Relaxed structures: LaPd6Cu6

One point defect at a time was put into LaPd6Cu6: Pd vacancy (site 3 of 3); N interstitial. The perfect cell has 26 atoms. Its lattice was held, and the atoms relaxed.

A neutral Pd vacancy (site 3 of 3) in LaPd6Cu6 (C2/m), 26-atom cell, relaxed in r2SCAN:
25
Lattice="-2.4961 4.3016 4.4162 2.4961 -4.3016 4.4162 7.488 4.3014 4.4162" pbc="T T T"
Cu 1.239 2.13 2.243
Cu 3.743 2.152 2.227
Pd 2.508 -1.359 4.429
Pd 2.506 1.336 4.424
Pd -0.014 2.644 4.422
Pd 5.004 2.63 4.437
La 2.496 4.301 4.435
Pd 0 0 5.537
Pd 4.992 0 5.778
Cu -1.242 2.145 6.631
Cu 1.241 2.133 6.615
Cu 3.745 2.149 6.643
Cu 0.003 4.296 6.554
Cu 4.989 4.307 6.554
Cu 6.234 6.458 6.631
Cu 2.483 -0.008 6.705
Cu 7.501 0.008 6.705
Cu 6.249 2.172 6.659
Pd 2.496 4.301 7.511
La 0 0 8.769
Pd 7.502 1.657 8.839
Pd 4.982 2.965 8.84
Pd 4.98 5.66 8.845
Pd 2.485 1.672 8.853
Cu 6.247 2.169 11.032

A neutral Pd vacancy (site 3 of 3) in LaPd6Cu6 (C2/m), 26-atom cell, relaxed in PBEsol:
25
Lattice="-2.4734 4.2692 4.3905 2.4734 -4.2692 4.3905 7.4192 4.2686 4.3905" pbc="T T T"
Cu 1.243 -2.14 2.204
Cu 1.226 2.112 2.233
Cu 3.708 2.136 2.215
Pd 2.486 -1.349 4.405
Pd 2.484 1.326 4.401
Pd -0.014 2.633 4.399
Pd 4.958 2.611 4.411
La 2.473 4.269 4.41
Pd 0 0 5.475
Pd 4.946 0 5.736
Cu 0.001 4.264 6.513
Cu 4.945 4.274 6.513
Cu 1.229 2.116 6.577
Cu 3.711 2.133 6.605
Cu 6.193 2.157 6.624
Cu 6.176 6.409 6.595
Cu 2.459 -0.007 6.672
Cu 7.433 0.007 6.672
Pd 2.473 4.269 7.476
La 0 0 8.713
Pd 7.434 1.636 8.79
Pd 2.461 1.658 8.801
Pd 4.935 2.942 8.791
Pd 4.933 5.617 8.795
Cu 6.191 2.153 10.967

A neutral N interstitial in LaPd6Cu6 (C2/m), 26-atom cell, relaxed in r2SCAN:
{"group": "C2/m", "cell": {"a": 9.947, "b": 8.832, "c": 9.946, "beta": 119.75}, "sites": [["Cu", "4e", 0.25, 0.25, 0], ["Cu", "4f", 0.25, 0.25, 0.5], ["Cu", "4g", 0, 0.2292, 0], ["Cu", "4h", 0, 0.2602, 0.5], ["Cu", "8j", 0.0054, 0.2508, 0.7474], ["La", "4i", 0.2419, 0, 0.2422], ["N", "2a", 0, 0, 0], ["Pd", "4i", 0.0658, 0.5, 0.9144], ["Pd", "4i", 0.0865, 0, 0.4336], ["Pd", "4i", 0.0944, 0.5, 0.405], ["Pd", "4i", 0.1209, 0, 0.8803], ["Pd", "8j", 0.242, 0.3471, 0.2531]]}

A neutral N interstitial in LaPd6Cu6 (C2/m), 26-atom cell, relaxed in PBEsol:
{"group": "C2/m", "cell": {"a": 9.868, "b": 8.781, "c": 9.867, "beta": 119.83}, "sites": [["Cu", "4e", 0.25, 0.25, 0], ["Cu", "4f", 0.25, 0.25, 0.5], ["Cu", "4g", 0, 0.2285, 0], ["Cu", "4h", 0, 0.2611, 0.5], ["Cu", "8j", 0.0047, 0.2507, 0.7476], ["La", "4i", 0.2438, 0, 0.2439], ["N", "2a", 0, 0, 0], ["Pd", "4i", 0.0662, 0.5, 0.915], ["Pd", "4i", 0.0857, 0, 0.4331], ["Pd", "4i", 0.0948, 0.5, 0.4046], ["Pd", "4i", 0.1199, 0, 0.8815], ["Pd", "8j", 0.2429, 0.3481, 0.253]]}
